Relaxed structures: InGa3P3Sb

In InGa3P3Sb, a fraction x of the Ga atoms was replaced by Al. Every composition used one cell of 16 atoms with 6 of these sites, and the atoms and the lattice relaxed.

InGa3P3Sb (Cm), relaxed in r2SCAN (VASP):
{"group": "Cm", "cell": {"a": 6.987, "b": 4.048, "c": 13.356, "beta": 90.03}, "sites": [["Ga", "2a", 0.167, 0.5, 0.9837], ["Ga", "2a", 0.332, 0, 0.2606], ["Ga", "2a", 0.3339, 0, 0.7518], ["In", "2a", 0.1669, 0.5, 0.5059], ["P", "2a", 0.1674, 0.5, 0.6975], ["P", "2a", 0.3329, 0, 0.4361], ["P", "2a", 0.3334, 0, 0.9302], ["Sb", "2a", 0.1665, 0.5, 0.1822]]}

InGa3P3Sb (Cm), relaxed in PBEsol (VASP):
{"group": "Cm", "cell": {"a": 6.969, "b": 4.036, "c": 13.319, "beta": 90.01}, "sites": [["Ga", "2a", 0.1668, 0.5, 0.9831], ["Ga", "2a", 0.3329, 0, 0.2609], ["Ga", "2a", 0.3337, 0, 0.7515], ["In", "2a", 0.1664, 0.5, 0.5064], ["P", "2a", 0.1673, 0.5, 0.6977], ["P", "2a", 0.3326, 0, 0.4365], ["P", "2a", 0.3332, 0, 0.9302], ["Sb", "2a", 0.167, 0.5, 0.1817]]}

In2AlGa5P6Sb2 (Cm), relaxed in PBEsol (VASP):
{"group": "Cm", "cell": {"a": 27.585, "b": 4.037, "c": 6.979, "beta": 104.65}, "sites": [["Al", "2a", 0.1316, 0.5, 0.2997], ["Ga", "2a", 0.1297, 0, 0.7952], ["Ga", "2a", 0.3757, 0.5, 0.542], ["Ga", "2a", 0.3759, 0, 0.0424], ["Ga", "2a", 0.4911, 0.5, 0.3246], ["Ga", "2a", 0.4915, 0, 0.8245], ["In", "2a", 0.2533, 0.5, 0.0851], ["In", "2a", 0.2537, 0, 0.5891], ["P", "2a", 0.2177, 0, 0.8848], ["P", "2a", 0.2195, 0.5, 0.3867], ["P", "2a", 0.3488, 0.5, 0.1814], ["P", "2a", 0.3491, 0, 0.6824], ["P", "2a", 0.4649, 0.5, 0.6318], ["P", "2a", 0.4649, 0, 0.1316], ["Sb", "2a", 0.09, 0, 0.4222], ["Sb", "2a", 0.0906, 0.5, 0.9247]]}

In2Al3Ga3P6Sb2 (Cm), relaxed in PBEsol (VASP):
{"group": "Cm", "cell": {"a": 27.583, "b": 4.044, "c": 6.988, "beta": 104.67}, "sites": [["Al", "2a", 0.1316, 0, 0.7981], ["Al", "2a", 0.3755, 0.5, 0.5428], ["Al", "2a", 0.4904, 0.5, 0.3237], ["Ga", "2a", 0.13, 0.5, 0.2965], ["Ga", "2a", 0.3757, 0, 0.0412], ["Ga", "2a", 0.4916, 0, 0.825], ["In", "2a", 0.2532, 0, 0.5855], ["In", "2a", 0.2538, 0.5, 0.0889], ["P", "2a", 0.218, 0.5, 0.3852], ["P", "2a", 0.2195, 0, 0.8871], ["P", "2a", 0.3488, 0, 0.6813], ["P", "2a", 0.3493, 0.5, 0.1823], ["P", "2a", 0.4649, 0.5, 0.6329], ["P", "2a", 0.4649, 0, 0.1309], ["Sb", "2a", 0.0903, 0, 0.4234], ["Sb", "2a", 0.0906, 0.5, 0.9231]]}

In2Al5GaP6Sb2 (Cm), relaxed in PBEsol (VASP):
{"group": "Cm", "cell": {"a": 27.619, "b": 4.051, "c": 6.997, "beta": 104.67}, "sites": [["Al", "2a", 0.0097, 0, 0.343], ["Al", "2a", 0.1244, 0, 0.7915], ["Al", "2a", 0.1245, 0.5, 0.2906], ["Al", "2a", 0.3691, 0, 0.0373], ["Al", "2a", 0.3694, 0.5, 0.535], ["Ga", "2a", 0.0082, 0.5, 0.8411], ["In", "2a", 0.2463, 0.5, 0.08], ["In", "2a", 0.2464, 0, 0.5799], ["P", "2a", 0.0352, 0, 0.703], ["P", "2a", 0.0354, 0.5, 0.2013], ["P", "2a", 0.1508, 0, 0.4839], ["P", "2a", 0.1509, 0.5, 0.9836], ["P", "2a", 0.2809, 0, 0.9483], ["P", "2a", 0.281, 0.5, 0.4483], ["Sb", "2a", 0.4094, 0, 0.7428], ["Sb", "2a", 0.4103, 0.5, 0.2425]]}

InAl3P3Sb (Cm), relaxed in r2SCAN (VASP):
{"group": "Cm", "cell": {"a": 7.021, "b": 4.058, "c": 13.399, "beta": 90.0}, "sites": [["Al", "2a", 0.1666, 0.5, 0.0178], ["Al", "2a", 0.3334, 0, 0.7387], ["Al", "2a", 0.3334, 0, 0.2485], ["In", "2a", 0.1666, 0.5, 0.4933], ["P", "2a", 0.1668, 0.5, 0.3017], ["P", "2a", 0.3331, 0, 0.0705], ["P", "2a", 0.3332, 0, 0.5626], ["Sb", "2a", 0.1669, 0.5, 0.819]]}

InAl3P3Sb (Cm), relaxed in PBEsol (VASP):
{"group": "Cm", "cell": {"a": 7.007, "b": 4.051, "c": 13.359, "beta": 90.01}, "sites": [["Al", "2a", 0.1668, 0.5, 0.9816], ["Al", "2a", 0.3334, 0, 0.2615], ["Al", "2a", 0.3335, 0, 0.7511], ["In", "2a", 0.1664, 0.5, 0.5071], ["P", "2a", 0.167, 0.5, 0.6984], ["P", "2a", 0.3329, 0, 0.4382], ["P", "2a", 0.3332, 0, 0.9295], ["Sb", "2a", 0.1669, 0.5, 0.1805]]}
